Hexagonal ZnSnSSe from first principles

ZnSnSSe was built from CdSnSSe (P-6m2; itself made from InSe by substitution) by replacing Cd by Zn.

We optimised the atoms and lattice with plane-wave PBE+D3(BJ) in VASP, keeping the symmetry.

Computing times, on virtual CPUs of a shared server
Method | k-points | One run
PBE+D3(BJ) (VASP) | 8×8×2 | 2.1 min on 1 CPU
One run is the wall time to compute the 8-atom cell from scratch, at fixed geometry with those k-points, plus any analysis of its bands, orbitals and charges, which differs between methods.

A machine-learned potential finds that this structure, once disturbed, distorts and gains at least 71 meV per atom. The formation energy's elemental references include the S8 molecule.

data_ZnSnSSe
_symmetry_space_group_name_H-M 'P-6m2'
_symmetry_Int_Tables_number 187
_cell_length_a 3.888
_cell_length_b 3.888
_cell_length_c 17.431
_cell_angle_alpha 90
_cell_angle_beta 90
_cell_angle_gamma 120
loop_
_atom_site_label
_atom_site_fract_x
_atom_site_fract_y
_atom_site_fract_z
S1 0 0 0.1094
Se1 0.6667 0.3333 0.2899
Zn1 0.6667 0.3333 0.1237
Sn1 0 0 0.3803

Zn has 3 S at 2.26 and 1 Se at 2.90 Å; Sn has 3 Se at 2.74 Å.

Band gap (eV): PBE+D3(BJ) gives 0.84
Formation energy (eV/atom): PBE+D3(BJ) gives −0.446
Volume per atom (Å³): PBE+D3(BJ) gives 28.52
Harmonic-mean electron mass (m_e): PBE+D3(BJ) gives 0.739

In PBE+D3(BJ) the gap is indirect; the valence edge is mainly S p; the conduction edge is mainly Se p and Sn p.